Sr2Cu2In (Immm)

Sr2Cu2In was derived from Sr2Cu2Zn (Immm) by replacing Zn by In.

How was it computed?
Structure relaxed by r2SCAN in our DFT code. Relaxed separately: PBEsol (our DFT code).

Computing times, on virtual CPUs of a shared AMD EPYC server
Method | k-points | One run
r2SCAN (our DFT code) | 10×10×10 | 72 s on 1 CPU
PBEsol (our DFT code) | 10×10×10 | 71 s on 1 CPU
rSCAN (GPAW) | 10×10×10 | not given
HSE06 (our DFT code) | 8×8×8 | 50 s on 8 CPUs
One run is the wall time to compute the 5-atom cell from scratch, at fixed geometry with those k-points, plus any analysis of its bands, orbitals and charges, which differs between methods.

The plasma energy is the unscreened one, from the bands' slopes on the Fermi surface, which was sampled on a fine grid of its own, and not on the k-mesh. It is not the plasmon's energy, which is shifted by transitions between bands. Among metals that have been measured, Drude fits to optical data mostly come within 10% of such values for simple and noble metals. They are up to about 40% lower for transition metals and their compounds, and lower still for strongly correlated ones. The mean over directions is a root mean square. The resistivity is only the part that phonons cause in a perfect, ordered crystal, by the Boltzmann equation with harmonic phonons and no thermal expansion. In tests, half of 74 compounds measured 1.1 to 2 times r2SCAN's value, or 1.2 to 2.1 times PBEsol's, in part from their defects. A quarter measured more, carbides often several times as much, and a few about a third less than was computed. The mean over directions is the inverse of the mean conductivity, and is near a polycrystal's value.

Where are the atoms?
The crystal is orthorhombic (Immm). Its primitive cell in JSON:
{"lattice_angstrom": [[-2.218, 3.01, 4.7803], [2.218, -3.01, 4.7803], [2.218, 3.01, -4.7803]], "species": ["Cu", "Cu", "In", "Sr", "Sr"], "fractional": [[0.2866, 0.0, 0.2866], [0.7134, 0.0, 0.7134], [0.0, 0.5, 0.5], [0.2987, 0.2987, 0.0], [0.7013, 0.7013, 0.0]]}

What does the calculation predict?
Property | Method and value
Formation energy (eV/atom) | r2SCAN gives −0.220, PBEsol gives −0.183
Volume per atom (Å³) | r2SCAN gives 25.53, PBEsol gives 24.55
Resistivity from phonons at 300 K (mean over directions), in μΩ cm | r2SCAN gives 30.5, PBEsol gives 28.6
Drude plasma energy (mean over directions), in eV | r2SCAN gives 3.75, PBEsol gives 3.98

It has no band gap in r2SCAN. It has none in HSE06 either.

What is known of its stability?
At 0 K, r2SCAN finds no imaginary vibration in a supercell of 320 atoms.